Computed properties of Sc2Au4ZnGa (P4/mmm)

This crystal was modelled from Sc2Rh4ZnGa (P4/mmm) by replacing Rh by Au.

We optimised the atoms and lattice with plane-wave r2SCAN in our DFT code, keeping the symmetry. For comparison we relaxed it with PBEsol (our DFT code) and the machine-learned potential MACE-MPA-0.

Computing times, on virtual CPUs of a shared AMD EPYC server
Method | k-points | One run
r2SCAN (our DFT code) | 9×9×6 | 66 s on 1 CPU
PBEsol (our DFT code) | 9×9×6 | 45 s on 1 CPU
MS0 (VASP) | 9×9×6 | not given
r2SCAN+rVV10 (VASP) | 9×9×6 | not given
HSE06 (our DFT code) | 7×7×5 | 54 s on 6 CPUs
MACE-MPA-0 | n/a | under 1 s on 1 CPU
One run is the wall time to compute the 8-atom cell from scratch, at fixed geometry with those k-points, plus any analysis of its bands, orbitals and charges, which differs between methods.

The density of states is a broadened average over interpolated bands, and can be 20% or more from the value at the Fermi level itself.

Tetragonal, P4/mmm (No. 123), with a = 4.590 Å, c = 6.656 Å
Sc 1a (0, 0, 0), 1d (1/2, 1/2, 1/2)
Zn 1b (0, 0, 1/2)
Ga 1c (1/2, 1/2, 0)
Au 4i (0, 1/2, 0.254)

Property | Method and value
Formation energy (eV/atom) | r2SCAN gives −0.649, PBEsol gives −0.642, MACE-MPA-0 gives −0.616
Volume per atom (Å³) | r2SCAN gives 17.53, PBEsol gives 17.13, MACE-MPA-0 gives 18.06
Bulk modulus (GPa) | PBEsol gives 126, MACE-MPA-0 gives 97
Density of states at E_F (states/eV per atom) | r2SCAN gives 0.45, PBEsol gives 0.47
Highest phonon at Γ (cm⁻¹) | PBEsol gives 227, MACE-MPA-0 gives 187

It has no band gap in r2SCAN. It has none in HSE06 either.

At 0 K, PBEsol finds an imaginary vibration in a supercell of 144 atoms, which may only come from too few k-points.